Relaxed structures: Ba3Sr

In Ba3Sr, every Sr atom was replaced by Ca or La. Each began in the structure of Ba3Sr, and the atoms and the lattice relaxed within its symmetry.

Ba3Sr (I4/mmm), relaxed in PBEsol (our DFT code):
{"group": "I4/mmm", "cell": {"a": 6.116, "c": 12.228}, "sites": [["Ba", "2a", 0, 0, 0], ["Ba", "4d", 0, 0.5, 0.25], ["Sr", "2b", 0, 0, 0.5]]}

Ba3Sr (I4/mmm), relaxed in LDA (Quantum ESPRESSO):
{"group": "I4/mmm", "cell": {"a": 5.949, "c": 11.918}, "sites": [["Ba", "2a", 0, 0, 0], ["Ba", "4d", 0, 0.5, 0.25], ["Sr", "2b", 0, 0, 0.5]]}

Ba3Sr (I4/mmm), relaxed in rMS-RPBEl (VASP):
{"group": "I4/mmm", "cell": {"a": 6.491, "c": 12.838}, "sites": [["Ba", "2a", 0, 0, 0], ["Ba", "4d", 0, 0.5, 0.25], ["Sr", "2b", 0, 0, 0.5]]}

Ba3Sr (I4/mmm), relaxed in r2SCAN+SOC (our DFT code):
{"group": "I4/mmm", "cell": {"a": 6.411, "c": 12.567}, "sites": [["Ba", "2a", 0, 0, 0], ["Ba", "4d", 0, 0.5, 0.25], ["Sr", "2b", 0, 0, 0.5]]}

Ba3Sr (I4/mmm), relaxed in HSE03 (our DFT code):
{"group": "I4/mmm", "cell": {"a": 6.416, "c": 12.686}, "sites": [["Ba", "2a", 0, 0, 0], ["Ba", "4d", 0, 0.5, 0.25], ["Sr", "2b", 0, 0, 0.5]]}

Ba3Sr (I4/mmm), relaxed in HSE06 (our DFT code):
{"group": "I4/mmm", "cell": {"a": 6.429, "c": 12.71}, "sites": [["Ba", "2a", 0, 0, 0], ["Ba", "4d", 0, 0.5, 0.25], ["Sr", "2b", 0, 0, 0.5]]}

Ba3Ca (started in Fm-3m), relaxed in LDA (Quantum ESPRESSO):
{"group": "I4/mmm", "cell": {"a": 6.528, "c": 9.235}, "sites": [["Ba", "2a", 0, 0, 0], ["Ba", "4d", 0, 0.5, 0.25], ["Ca", "2b", 0, 0, 0.5]]}

Ba3Ca (Fm-3m), relaxed in r2SCAN+SOC (our DFT code):
{"group": "Fm-3m", "cell": {"a": 9.807}, "sites": [["Ba", "4a", 0, 0, 0], ["Ba", "8c", 0.25, 0.25, 0.25], ["Ca", "4b", 0, 0, 0.5]]}

Ba3Ca (Fm-3m), relaxed in HSE03 (our DFT code):
{"group": "Fm-3m", "cell": {"a": 9.869}, "sites": [["Ba", "4a", 0, 0, 0], ["Ba", "8c", 0.25, 0.25, 0.25], ["Ca", "4b", 0, 0, 0.5]]}

Ba3La (I4/mmm), relaxed in LDA (Quantum ESPRESSO):
{"group": "I4/mmm", "cell": {"a": 5.647, "c": 11.275}, "sites": [["Ba", "2a", 0, 0, 0], ["Ba", "4d", 0, 0.5, 0.25], ["La", "2b", 0, 0, 0.5]]}

Ba3La (I4/mmm), relaxed in rMS-RPBEl (VASP):
{"group": "I4/mmm", "cell": {"a": 6.129, "c": 12.11}, "sites": [["Ba", "2a", 0, 0, 0], ["Ba", "4d", 0, 0.5, 0.25], ["La", "2b", 0, 0, 0.5]]}

Ba3Ca (I4/mmm), held on the lattice of Ba3Sr, relaxed in PBEsol (our DFT code):
{"group": "I4/mmm", "cell": {"a": 6.116, "c": 12.229}, "sites": [["Ba", "2a", 0, 0, 0], ["Ba", "4d", 0, 0.5, 0.25], ["Ca", "2b", 0, 0, 0.5]]}

Ba3Ca (I4/mmm), held on the lattice of Ba3Sr, relaxed in LDA (Quantum ESPRESSO):
{"group": "I4/mmm", "cell": {"a": 5.95, "c": 11.917}, "sites": [["Ba", "2a", 0, 0, 0], ["Ba", "4d", 0, 0.5, 0.25], ["Ca", "2b", 0, 0, 0.5]]}

Ba3Ca (I4/mmm), held on the lattice of Ba3Sr, relaxed in rMS-RPBEl (VASP):
{"group": "I4/mmm", "cell": {"a": 6.491, "c": 12.839}, "sites": [["Ba", "2a", 0, 0, 0], ["Ba", "4d", 0, 0.5, 0.25], ["Ca", "2b", 0, 0, 0.5]]}

Ba3Ca (I4/mmm), held on the lattice of Ba3Sr, relaxed in r2SCAN+SOC (our DFT code):
{"group": "I4/mmm", "cell": {"a": 6.397, "c": 12.618}, "sites": [["Ba", "2a", 0, 0, 0], ["Ba", "4d", 0, 0.5, 0.25], ["Ca", "2b", 0, 0, 0.5]]}

Ba3Ca (I4/mmm), held on the lattice of Ba3Sr, relaxed in HSE03 (our DFT code):
{"group": "I4/mmm", "cell": {"a": 6.416, "c": 12.687}, "sites": [["Ba", "2a", 0, 0, 0], ["Ba", "4d", 0, 0.5, 0.25], ["Ca", "2b", 0, 0, 0.5]]}

Ba3Ca (I4/mmm), held on the lattice of Ba3Sr, relaxed in HSE06 (our DFT code):
{"group": "I4/mmm", "cell": {"a": 6.429, "c": 12.713}, "sites": [["Ba", "2a", 0, 0, 0], ["Ba", "4d", 0, 0.5, 0.25], ["Ca", "2b", 0, 0, 0.5]]}
